Relaxed structures: CaZrO3

Films of CaZrO3 were cut with (0001) or (10-11) faces. Each has the bulk's composition, and bare surfaces. Indices refer to the conventional cell of the ordered crystal (R-3). The in-plane lattice was held at the bulk's, and all atoms relaxed.

CaZrO3 (R-3), relaxed in HSE06:
{"group": "R-3", "cell": {"a": 5.567, "c": 15.242}, "sites": [["Ca", "6c", 0, 0, 0.1386], ["O", "18f", 0.0209, 0.3905, 0.9236], ["Zr", "6c", 0, 0, 0.3505]]}

The (0001) surface of CaZrO3 (R-3), 10.1 Å film, relaxed in HSE06:
20
Lattice="5.5668 0 0 -2.7834 4.821 0 0 0 22.2105" pbc="T T F"
Ca 2.783 1.607 6.814
O -0.694 1.558 7.393
O 1.781 3.441 7.393
O -1.087 4.643 7.393
Zr 0 3.214 8.346
Zr 0 0 8.684
O 0.698 1.683 9.691
O -1.675 3.375 9.691
O 0.977 4.584 9.691
Ca 2.783 1.607 10.691
Ca 0 3.214 11.519
O 1.806 0.237 12.519
O 4.459 1.446 12.519
O 2.085 3.138 12.519
Zr 0 0 13.527
Zr 2.783 1.607 13.864
O 3.871 0.178 14.818
O 1.002 1.38 14.818
O 3.478 3.263 14.818
Ca 0 3.214 15.396

The (0001) surface of CaZrO3 (R-3), 10.1 Å film, relaxed in PBEsol:
20
Lattice="5.5545 0 0 -2.7772 4.8103 0 0 0 22.2105" pbc="T T F"
Ca 2.777 1.603 6.864
O -0.69 1.548 7.409
O 1.782 3.439 7.409
O -1.092 4.634 7.409
Zr 0 3.207 8.356
Zr 0 0 8.716
O 0.7 1.683 9.717
O -1.669 3.363 9.717
O 0.97 4.575 9.717
Ca 2.777 1.603 10.7
Ca 0 3.207 11.511
O 1.808 0.236 12.494
O 4.447 1.448 12.494
O 2.077 3.127 12.494
Zr 0 0 13.494
Zr 2.777 1.603 13.854
O 3.869 0.176 14.801
O 0.995 1.372 14.801
O 3.468 3.263 14.801
Ca 0 3.207 15.346

The (0001) surface of CaZrO3 (R-3), 10.1 Å film, relaxed in r2SCAN:
20
Lattice="5.5797 0 0 -2.7899 4.8322 0 0 0 22.2105" pbc="T T F"
Ca 2.79 1.611 6.816
O -0.697 1.559 7.393
O 1.788 3.45 7.393
O -1.092 4.656 7.393
Zr 0 3.221 8.342
Zr 0 0 8.701
O 0.702 1.689 9.704
O -1.678 3.38 9.704
O 0.977 4.596 9.704
Ca 2.79 1.611 10.698
Ca 0 3.221 11.513
O 1.813 0.236 12.506
O 4.468 1.452 12.506
O 2.088 3.144 12.506
Zr 0 0 13.509
Zr 2.79 1.611 13.869
O 3.882 0.176 14.818
O 1.002 1.383 14.818
O 3.486 3.274 14.818
Ca 0 3.221 15.394

The (10-11) surface of CaZrO3 (R-3), 9.2 Å film, relaxed in HSE06:
20
Lattice="5.5668 0 0 -2.7834 5.3287 0 0 0 21.6612" pbc="T T F"
O -0.647 4.531 6.553
Ca 2.997 3.487 6.923
O 1.451 1.818 7.781
Zr 2.801 0.239 7.989
O 1.971 4.9 8.287
O 3.943 2.118 8.499
Zr 0.1 1.329 9.184
O -1.081 5.136 9.582
Ca 2.774 3.513 10.087
O 0.714 2.609 10.66
O 4.853 0.338 11.002
Ca 0.01 4.763 11.575
O 3.864 3.139 12.079
Zr -0.1 1.618 12.477
O 1.623 0.829 13.162
O 0.813 3.376 13.374
Zr 2.766 2.708 13.673
O 4.116 1.129 13.88
Ca -0.214 4.788 14.738
O 3.43 3.745 15.108

The (10-11) surface of CaZrO3 (R-3), 9.2 Å film, relaxed in PBEsol:
20
Lattice="5.5545 0 0 -2.7772 5.2815 0 0 0 21.6612" pbc="T T F"
O -0.639 4.484 6.559
Ca 3 3.457 6.923
O 1.463 1.816 7.79
Zr 2.807 0.228 8.009
O 1.986 4.848 8.29
O 3.942 2.115 8.493
Zr 0.109 1.326 9.188
O -1.077 5.082 9.6
Ca 2.768 3.475 10.079
O 0.716 2.601 10.672
O 4.838 0.32 10.989
Ca 0.01 4.727 11.582
O 3.854 3.12 12.062
Zr -0.109 1.594 12.473
O 1.612 0.806 13.169
O 0.792 3.354 13.371
Zr 2.747 2.692 13.652
O 4.092 1.105 13.871
Ca -0.223 4.745 14.739
O 3.416 3.718 15.102

The (10-11) surface of CaZrO3 (R-3), 9.2 Å film, relaxed in r2SCAN:
20
Lattice="5.5797 0 0 -2.7899 5.3168 0 0 0 21.6612" pbc="T T F"
O -0.644 4.503 6.548
Ca 2.998 3.472 6.905
O 1.459 1.818 7.769
Zr 2.813 0.227 7.991
O 1.986 4.882 8.279
O 3.953 2.124 8.494
Zr 0.103 1.335 9.179
O -1.081 5.12 9.59
Ca 2.781 3.503 10.079
O 0.719 2.612 10.663
O 4.86 0.328 10.998
Ca 0.008 4.754 11.583
O 3.87 3.137 12.071
Zr -0.103 1.605 12.482
O 1.626 0.816 13.167
O 0.804 3.375 13.382
Zr 2.766 2.714 13.67
O 4.121 1.122 13.892
Ca -0.208 4.785 14.756
O 3.434 3.754 15.114
